Relaxed structures: Ge3C

Hydrostatic pressure was applied to Ge3C. The atoms and the lattice relaxed at each pressure.

Ge3C (P3m1), at 4 GPa, relaxed in LDA (VASP):
{"group": "P3m1", "cell": {"a": 3.523, "c": 11.88}, "sites": [["C", "1a", 0, 0, 0.9263], ["C", "1b", "1/3", "2/3", 0.1383], ["Ge", "1a", 0, 0, 0.091], ["Ge", "1a", 0, 0, 0.3929], ["Ge", "1a", 0, 0, 0.5902], ["Ge", "1b", "1/3", "2/3", 0.304], ["Ge", "1c", "2/3", "1/3", 0.6779], ["Ge", "1c", "2/3", "1/3", 0.8795]]}

Ge3C (P3m1), at 8 GPa, relaxed in LDA (VASP):
{"group": "P3m1", "cell": {"a": 3.476, "c": 11.805}, "sites": [["C", "1a", 0, 0, 0.926], ["C", "1b", "1/3", "2/3", 0.1376], ["Ge", "1a", 0, 0, 0.0908], ["Ge", "1a", 0, 0, 0.3935], ["Ge", "1a", 0, 0, 0.5898], ["Ge", "1b", "1/3", "2/3", 0.303], ["Ge", "1c", "2/3", "1/3", 0.6794], ["Ge", "1c", "2/3", "1/3", 0.8799]]}

Ge3C (P3m1), at 12 GPa, relaxed in LDA (VASP):
{"group": "P3m1", "cell": {"a": 3.433, "c": 11.755}, "sites": [["C", "1a", 0, 0, 0.9259], ["C", "1b", "1/3", "2/3", 0.1369], ["Ge", "1a", 0, 0, 0.0905], ["Ge", "1a", 0, 0, 0.3942], ["Ge", "1a", 0, 0, 0.5892], ["Ge", "1b", "1/3", "2/3", 0.3019], ["Ge", "1c", "2/3", "1/3", 0.681], ["Ge", "1c", "2/3", "1/3", 0.8803]]}
